Relaxed structures: Sr2MgReO6

One point defect at a time was put into Sr2MgReO6: Mg vacancy; Mg-on-Re antisite. The perfect cell has 40 atoms. Its lattice was held, and the atoms relaxed.

A neutral Mg vacancy in Sr2MgReO6 (Fm-3m), 40-atom cell, spin-polarized, relaxed in PBE:
{"group": "Pm-3m", "cell": {"a": 7.957}, "sites": [["Mg", "3c", 0, 0.5, 0.5], ["O", "6e", 0, 0, 0.2676], ["O", "6f", 0.2601, 0.5, 0.5], ["O", "12h", 0, 0.2423, 0.5], ["Re", "1b", 0.5, 0.5, 0.5], ["Re", "3d", 0, 0, 0.5], ["Sr", "8g", 0.2435, 0.2435, 0.2435]]}
